Mg2Cd2HgS5 (P3m1)

This crystal was built from Be2Cd2HgSe5 (P3m1; itself made from Cd4HgSe5 by substitution) by replacing Be by Mg, then replacing Se by S.

The geometry is from PBE (VASP, 450 eV cutoff) under symmetry constraints. Values from the machine-learned potential PET-OMat-S follow a separate relaxation.

Computing times, on virtual CPUs of a shared server
Method | k-points | One run
PBE (VASP) | 5×5×1 | 4.9 min on 1 CPU
PET-OMat-S | n/a | under 1 s on 1 CPU
One run is the wall time to compute the 20-atom cell from scratch, at fixed geometry with those k-points, plus any analysis of its bands, orbitals and charges, which differs between methods.

Spin-orbit coupling is left out of the properties listed below, though the crystal holds Hg. The formation energy's elemental references include the S8 molecule.

The crystal is trigonal (P3m1). Its primitive cell in extended XYZ format, in Å:
20
Lattice="0 -3.596 2.0762 0 3.596 2.0762 -33.5513 0 0" pbc="T T T"
Mg -16.94 0 0
Mg -23.282 0 0
Mg -6.858 1.199 2.076
Mg -20.108 1.199 2.076
S -0.932 0 0
S -7.56 0 0
S -14.47 0 0
S -20.818 0 0
S -27.509 0 0
S -4.387 1.199 2.076
S -11.016 1.199 2.076
S -17.647 1.199 2.076
S -23.972 1.199 2.076
S -30.959 1.199 2.076
Cd -3.509 0 0
Cd -10.134 0 0
Cd -30.089 0 0
Cd -13.592 1.199 2.076
Hg -26.567 1.199 2.076
Hg -0.001 1.199 2.076

At 0 K, PET-OMat-S finds no imaginary vibration in a supercell of 80 atoms.

Band gap (eV): PBE gives 0.70
Formation energy (eV/atom): PBE gives −0.840, PET-OMat-S gives −0.849
Volume per atom (Å³): PBE gives 25.05, PET-OMat-S gives 25.09
Bulk modulus (GPa): PET-OMat-S gives 53
Harmonic-mean electron mass (m_e): PBE gives 0.157
Harmonic-mean hole mass (m_e): PBE gives 0.38

In PBE the gap is direct; the valence edge is mainly S p.